Relaxed structures from a DFT study of Nb on Ti's site in TiO2 (I41/amd)

They can include metastable forms and reference structures, such as a clean host or a free molecule. Learned potentials proposed many of the starting structures, and made any amorphous part.

A periodic cell (NbO48Ti23, charge +1), relaxed in r2SCAN:
72
Lattice="0 0 9.58 -7.5551 7.5551 0 -9.4438 -1.8888 4.79" pbc="T T T"
Ti -3.82 2.842 1.194
Ti -7.548 6.571 1.201
O -5.672 2.84 1.605
O -9.44 6.622 1.601
O -7.556 2.824 3.18
O -3.785 2.828 3.194
O -11.327 6.61 3.184
O -7.55 6.607 3.179
Ti -9.454 2.871 3.542
Ti -5.657 -0.948 3.596
Ti -5.68 2.828 3.61
Ti -9.442 6.62 3.577
O -9.438 0.943 3.973
O -5.662 0.94 4.004
O -1.88 0.947 4.004
O -13.215 4.72 4
O -9.437 4.73 3.99
O -5.669 4.716 4.001
O -9.449 -0.955 5.561
O -5.671 -0.942 5.584
O -13.226 2.835 5.582
O -9.452 2.848 5.564
O -5.677 2.829 5.584
O -9.45 6.617 5.579
Nb -9.444 0.948 5.985
Ti -5.625 0.936 5.986
Ti -1.883 0.953 5.989
Ti -13.221 4.722 5.987
Ti -5.672 4.718 5.987
Ti -9.453 4.766 5.99
O -7.545 0.945 6.411
O -3.775 0.949 6.396
O -11.346 0.953 6.415
O -15.111 4.73 6.392
O -11.334 4.728 6.392
O -7.562 4.721 6.391
O -9.44 0.938 8.002
O -5.655 0.939 7.983
O -1.882 0.938 7.971
O -13.219 4.712 7.975
O -9.444 4.714 7.97
O -5.667 4.71 7.974
Ti -11.375 0.947 8.43
Ti -7.52 0.933 8.433
Ti -3.769 0.946 8.398
Ti -15.106 4.711 8.381
Ti -11.334 4.729 8.381
Ti -7.557 4.706 8.369
O -7.542 -0.952 8.794
O -11.33 2.835 8.795
O -7.549 2.827 8.794
O -3.769 2.834 8.796
O -11.321 6.612 8.791
O -7.547 6.599 8.78
O -11.347 0.949 10.385
O -7.555 0.941 10.383
O -3.777 0.952 10.375
O -15.114 4.717 10.373
O -11.342 4.73 10.372
O -7.559 4.719 10.37
Ti -7.532 -0.969 10.779
Ti -7.559 2.828 10.778
Ti -11.357 2.855 10.775
Ti -11.328 6.616 10.776
O -9.44 -0.949 11.172
O -5.662 -0.938 11.184
O -13.229 2.841 11.183
O -9.45 2.852 11.172
O -7.547 -0.956 12.762
O -11.335 2.831 12.763
Ti -9.437 -0.99 13.124
Ti -13.23 2.836 13.174

A periodic cell (NbO96Ti47, charge +1), relaxed in r2SCAN:
144
Lattice="0 -7.5551 9.58 0 7.5551 9.58 -11.3326 -7.5551 0" pbc="T T T"
O -3.777 -2.831 0.793
Ti -7.513 -4.724 1.196
O -5.659 -4.721 1.605
O -1.884 -0.938 1.602
O -7.547 -4.723 3.191
O -3.772 -4.724 3.184
O -3.776 -0.941 3.185
O 0 -0.943 3.181
Ti -9.441 -8.498 3.59
Ti -5.651 -4.724 3.606
Ti -5.666 -0.945 3.593
Ti -1.891 -0.947 3.591
Ti -9.405 -4.723 3.65
O -9.44 -6.607 4.005
O -5.66 -6.612 4.001
O -5.66 -2.834 4.001
O -1.89 -2.835 3.997
O -1.888 0.944 4.006
O -9.44 -8.501 5.578
O -9.43 -4.721 5.6
O -5.668 -4.723 5.585
O -1.89 -4.726 5.578
O -1.896 -0.952 5.58
O -5.667 -0.946 5.581
O -1.906 2.83 5.6
Ti -9.43 -10.389 5.98
Ti -9.438 -6.623 5.997
Ti -5.669 -6.615 5.988
Ti -9.439 -2.818 5.995
Ti -5.669 -2.832 5.988
Ti -1.902 -2.84 5.98
Ti -5.664 0.94 5.989
Ti -1.893 0.927 5.995
O -7.554 -6.617 6.399
O -3.78 -6.61 6.397
O -7.554 -2.829 6.399
O -3.78 -2.835 6.398
O 0.001 -2.822 6.378
O -3.778 0.939 6.398
O 0 0.944 6.392
O 0 4.721 6.392
O -9.445 -10.391 7.968
O -9.443 -6.617 7.977
O -5.664 -6.613 7.979
O -1.887 -6.612 7.969
O -9.443 -2.832 7.977
O -5.664 -2.835 7.98
O -1.886 -2.837 7.972
O -5.668 0.943 7.98
O -1.889 0.939 7.977
O -1.888 4.724 7.977
Ti -0.002 -2.799 8.326
Ti -7.553 -10.39 8.384
Ti -7.551 -6.615 8.386
Ti -3.78 -6.611 8.384
Ti -7.552 -2.835 8.387
Ti -3.781 -2.831 8.386
Ti -7.553 0.941 8.386
Ti -3.781 0.945 8.386
Ti 0 0.952 8.368
Ti 0.001 4.712 8.368
O -11.331 -12.278 8.764
O -11.33 -8.497 8.784
O -7.555 -8.504 8.791
O -3.775 -8.496 8.791
O -11.331 -4.723 8.789
O -7.555 -4.725 8.789
O -3.775 -4.722 8.796
O -7.555 -0.945 8.791
O -3.775 -0.946 8.791
O -3.775 2.834 8.789
O 0.001 6.606 8.783
O -0.002 -6.618 10.35
O -7.56 -10.395 10.375
O -7.558 -6.615 10.373
O -3.774 -6.605 10.375
O -7.559 -2.835 10.373
O -3.775 -2.838 10.377
O -0.001 -2.827 10.351
O -7.56 0.948 10.377
O -3.776 0.945 10.373
O -0.001 0.945 10.37
O -0.001 4.719 10.37
Ti -7.554 -8.504 10.778
Ti -3.779 -8.497 10.778
Ti -7.567 -4.726 10.772
Ti -3.818 -4.721 10.776
Nb 0.001 -4.722 10.781
Ti -7.553 -0.946 10.777
Ti -3.779 -0.943 10.777
Ti -0.001 -0.909 10.781
Ti -3.765 2.836 10.772
Ti 0 2.832 10.783
Ti 0.001 6.574 10.781
O -9.435 -12.276 11.206
O -9.448 -8.506 11.182
O -5.666 -8.499 11.184
O -9.448 -4.722 11.183
O -5.673 -4.723 11.186
O -1.897 -4.723 11.209
O -1.884 -0.95 11.18
O -9.449 -0.937 11.179
O -5.666 -0.944 11.182
O -1.884 2.833 11.183
O -11.33 -12.279 12.797
O -7.556 -8.506 12.764
O -7.56 -4.724 12.764
O -3.785 -4.724 12.773
O -3.776 -0.951 12.764
O -7.556 -0.942 12.764
O 0.001 -0.949 12.761
O 0 2.831 12.765
Ti -9.441 -8.499 13.172
Ti -9.446 -4.72 13.173
Ti -5.683 -4.722 13.187
Ti -1.929 -4.725 13.229
Ti -5.666 -0.946 13.173
Ti -1.891 -0.949 13.17
Ti -1.887 2.829 13.173
O -9.44 -10.389 13.587
O -9.44 -6.61 13.576
O -5.671 -6.611 13.582
O -9.44 -2.83 13.575
O -5.67 -2.834 13.581
O -1.887 -2.839 13.585
O -1.89 0.939 13.575
O -9.441 -8.495 15.16
O -9.445 -4.72 15.158
O -5.667 -4.723 15.165
O -5.667 -0.946 15.161
O -1.895 -0.945 15.158
Ti -9.431 -6.606 15.56
Ti -5.663 -2.832 15.569
Ti -1.893 -2.824 15.576
Ti -1.902 0.942 15.559
O -7.553 -6.609 15.977
O -7.551 -2.834 15.976
O -3.778 -2.828 15.978
O -0.001 0.933 15.957
O -9.447 -6.611 17.551
O -5.668 -2.834 17.559
Ti -0.001 0.908 17.908
Ti -3.781 -2.83 17.966
O -7.556 -4.724 18.375

A periodic cell (NbO48Ti23, charge +1), relaxed in HSE06:
72
Lattice="0 0 9.58 -7.5551 7.5551 0 -9.4438 -1.8888 4.79" pbc="T T T"
Ti -3.821 2.841 1.194
Ti -7.547 6.569 1.201
O -5.67 2.841 1.614
O -9.441 6.622 1.614
O -7.556 2.826 3.168
O -3.783 2.827 3.182
O -11.327 6.61 3.172
O -7.551 6.605 3.167
Ti -9.454 2.875 3.543
Ti -5.659 -0.948 3.595
Ti -5.678 2.83 3.608
Ti -9.443 6.62 3.579
O -9.437 0.944 3.984
O -5.661 0.941 4.016
O -1.881 0.947 4.014
O -13.214 4.72 4.012
O -9.437 4.729 4.003
O -5.667 4.718 4.013
O -9.45 -0.949 5.554
O -5.671 -0.942 5.572
O -13.228 2.833 5.572
O -9.453 2.839 5.556
O -5.677 2.829 5.571
O -9.451 6.614 5.57
Nb -9.443 0.946 5.985
Ti -5.624 0.936 5.986
Ti -1.885 0.949 5.988
Ti -13.221 4.722 5.987
Ti -5.67 4.718 5.988
Ti -9.451 4.766 5.99
O -7.552 0.947 6.42
O -3.776 0.95 6.405
O -11.339 0.953 6.422
O -15.112 4.729 6.404
O -11.333 4.729 6.404
O -7.561 4.722 6.405
O -9.44 0.937 7.991
O -5.656 0.938 7.971
O -1.883 0.936 7.958
O -13.219 4.713 7.962
O -9.444 4.714 7.958
O -5.667 4.709 7.963
Ti -11.377 0.948 8.429
Ti -7.517 0.935 8.433
Ti -3.77 0.945 8.397
Ti -15.106 4.713 8.381
Ti -11.336 4.729 8.382
Ti -7.557 4.709 8.37
O -7.54 -0.949 8.805
O -11.332 2.833 8.806
O -7.547 2.828 8.805
O -3.769 2.833 8.807
O -11.321 6.611 8.801
O -7.548 6.601 8.792
O -11.351 0.947 10.37
O -7.553 0.943 10.369
O -3.779 0.951 10.361
O -15.114 4.719 10.362
O -11.342 4.728 10.361
O -7.56 4.721 10.361
Ti -7.531 -0.969 10.779
Ti -7.557 2.83 10.777
Ti -11.356 2.856 10.775
Ti -11.329 6.614 10.776
O -9.443 -0.95 11.187
O -5.663 -0.939 11.195
O -13.227 2.841 11.195
O -9.448 2.853 11.188
O -7.55 -0.959 12.75
O -11.333 2.833 12.75
Ti -9.438 -0.99 13.126
Ti -13.23 2.837 13.174

A periodic cell (NbO48Ti23, net moment 1 μB), relaxed in HSE06:
72
Lattice="0 0 9.58 -7.5551 7.5551 0 -9.4438 -1.8888 4.79" pbc="T T T"
Ti -3.826 2.837 1.192
Ti -7.556 6.566 1.198
O -5.669 2.833 1.614
O -9.439 6.615 1.614
O -7.557 2.824 3.167
O -3.787 2.825 3.181
O -11.329 6.607 3.171
O -7.555 6.605 3.168
Ti -9.441 2.867 3.543
Ti -5.649 -0.955 3.596
Ti -5.665 2.825 3.61
Ti -9.431 6.613 3.581
O -9.442 0.938 3.977
O -5.669 0.936 4.013
O -1.891 0.94 4.011
O -13.219 4.716 4.009
O -9.444 4.723 3.998
O -5.675 4.712 4.008
O -9.442 -0.952 5.556
O -5.666 -0.949 5.572
O -13.225 2.828 5.572
O -9.444 2.832 5.553
O -5.667 2.823 5.572
O -9.442 6.606 5.571
Nb -9.45 0.94 5.984
Ti -5.634 0.935 5.986
Ti -1.9 0.94 5.987
Ti -13.228 4.719 5.987
Ti -5.679 4.717 5.987
Ti -9.459 4.758 5.99
O -11.34 0.949 6.418
O -7.552 0.941 6.419
O -3.777 0.94 6.402
O -15.113 4.723 6.402
O -11.335 4.721 6.401
O -7.559 4.713 6.401
O -9.448 0.936 7.99
O -5.659 0.936 7.974
O -1.884 0.933 7.96
O -13.224 4.712 7.964
O -9.447 4.71 7.959
O -5.668 4.707 7.963
Ti -11.364 0.944 8.437
Ti -7.504 0.929 8.432
Ti -3.76 0.937 8.394
Ti -15.096 4.707 8.382
Ti -11.326 4.722 8.38
Ti -7.549 4.702 8.365
O -7.549 -0.953 8.801
O -11.342 2.829 8.802
O -7.555 2.825 8.802
O -3.775 2.83 8.804
O -11.329 6.607 8.799
O -7.555 6.597 8.792
O -11.34 0.941 10.371
O -7.545 0.938 10.371
O -3.772 0.946 10.362
O -15.106 4.712 10.363
O -11.332 4.723 10.363
O -7.554 4.718 10.362
Ti -7.541 -0.972 10.775
Ti -7.564 2.827 10.772
Ti -11.365 2.853 10.775
Ti -11.339 6.61 10.773
O -9.438 -0.96 11.187
O -5.659 -0.948 11.194
O -13.223 2.831 11.193
O -9.443 2.842 11.187
O -7.549 -0.963 12.75
O -11.333 2.83 12.749
Ti -9.43 -0.994 13.119
Ti -13.221 2.828 13.172

A periodic cell (NbO48Ti23, charge +1), relaxed in DD-RSH-CAM:
72
Lattice="0 0 9.58 -7.5551 7.5551 0 -9.4438 -1.8888 4.79" pbc="T T T"
Ti -3.82 2.841 1.194
Ti -7.549 6.571 1.202
O -5.669 2.839 1.623
O -9.442 6.62 1.625
O -7.555 2.829 3.158
O -3.782 2.829 3.172
O -11.328 6.611 3.162
O -7.551 6.606 3.157
Ti -9.452 2.876 3.545
Ti -5.659 -0.948 3.595
Ti -5.676 2.831 3.606
Ti -9.443 6.618 3.58
O -9.439 0.944 3.992
O -5.662 0.942 4.026
O -1.884 0.947 4.024
O -13.216 4.72 4.022
O -9.439 4.728 4.013
O -5.668 4.718 4.023
O -9.448 -0.944 5.545
O -9.452 2.834 5.548
O -5.669 -0.941 5.562
O -13.227 2.833 5.562
O -5.675 2.83 5.56
O -9.45 6.612 5.562
Nb -9.443 0.946 5.985
Ti -5.626 0.937 5.985
Ti -1.887 0.947 5.988
Ti -13.222 4.722 5.987
Ti -5.669 4.72 5.987
Ti -9.451 4.764 5.99
O -7.557 0.946 6.429
O -3.778 0.948 6.414
O -11.334 0.951 6.431
O -15.113 4.727 6.414
O -11.332 4.728 6.415
O -7.561 4.721 6.415
O -1.883 0.936 7.948
O -9.443 4.716 7.948
O -9.439 0.938 7.983
O -5.656 0.939 7.96
O -13.219 4.715 7.952
O -5.666 4.711 7.953
Ti -11.377 0.947 8.428
Ti -7.515 0.936 8.432
Ti -3.77 0.944 8.395
Ti -15.106 4.714 8.381
Ti -11.335 4.728 8.383
Ti -7.555 4.71 8.372
O -7.54 -0.947 8.815
O -11.335 2.831 8.816
O -7.548 2.829 8.814
O -3.771 2.832 8.817
O -11.322 6.611 8.811
O -7.55 6.602 8.803
O -11.35 0.946 10.359
O -7.55 0.945 10.358
O -3.778 0.95 10.351
O -15.113 4.72 10.352
O -11.34 4.726 10.351
O -7.559 4.723 10.352
Ti -7.533 -0.967 10.779
Ti -7.555 2.833 10.777
Ti -11.355 2.855 10.775
Ti -11.331 6.613 10.775
O -9.444 -0.953 11.198
O -5.665 -0.941 11.205
O -13.226 2.84 11.205
O -9.447 2.852 11.199
O -7.551 -0.959 12.74
O -11.331 2.836 12.741
Ti -9.438 -0.992 13.127
Ti -13.228 2.836 13.174

A periodic cell (NbO48Ti23, net moment 1 μB), relaxed in DD-RSH-CAM:
72
Lattice="0 0 9.58 -7.5551 7.5551 0 -9.4438 -1.8888 4.79" pbc="T T T"
Ti -3.821 2.838 1.198
Ti -7.553 6.569 1.201
O -5.674 2.836 1.623
O -9.447 6.613 1.621
O -7.561 2.835 3.159
O -3.791 2.832 3.178
O -11.338 6.612 3.163
O -7.558 6.613 3.16
Ti -9.439 2.866 3.544
Ti -5.651 -0.955 3.601
Ti -5.664 2.825 3.609
Ti -9.434 6.61 3.578
O -9.439 0.935 3.983
O -5.67 0.936 4.02
O -1.899 0.941 4.021
O -13.217 4.712 4.015
O -9.446 4.721 4.001
O -5.675 4.718 4.019
O -9.441 -0.963 5.539
O -9.441 2.834 5.538
O -5.662 -0.95 5.56
O -13.226 2.821 5.561
O -5.667 2.832 5.561
O -9.446 6.612 5.558
Nb -9.45 0.942 5.988
Ti -5.639 0.935 5.985
Ti -1.902 0.936 5.984
Ti -13.226 4.721 5.989
Ti -5.678 4.716 5.985
Ti -9.461 4.754 5.987
O -11.348 0.944 6.433
O -7.543 0.934 6.435
O -3.768 0.937 6.416
O -15.116 4.718 6.412
O -11.331 4.717 6.414
O -7.547 4.715 6.413
O -9.445 0.938 7.99
O -5.654 0.933 7.972
O -1.884 0.926 7.952
O -13.222 4.714 7.959
O -9.441 4.705 7.954
O -5.662 4.704 7.956
Ti -11.363 0.941 8.429
Ti -7.507 0.93 8.425
Ti -3.763 0.936 8.395
Ti -15.099 4.706 8.373
Ti -11.329 4.72 8.372
Ti -7.549 4.706 8.363
O -7.542 -0.948 8.814
O -11.345 2.833 8.814
O -7.543 2.828 8.813
O -3.769 2.827 8.812
O -11.324 6.607 8.81
O -7.549 6.596 8.794
O -7.558 4.712 10.348
O -11.349 0.944 10.359
O -7.546 0.939 10.359
O -3.782 0.938 10.351
O -15.109 4.719 10.35
O -11.34 4.72 10.351
Ti -7.54 -0.971 10.776
Ti -7.559 2.83 10.777
Ti -11.362 2.851 10.776
Ti -11.336 6.609 10.779
O -9.437 -0.959 11.195
O -5.665 -0.948 11.203
O -13.219 2.835 11.204
O -9.446 2.847 11.193
O -7.553 -0.966 12.74
O -11.335 2.832 12.74
Ti -9.431 -0.992 13.122
Ti -13.22 2.829 13.178
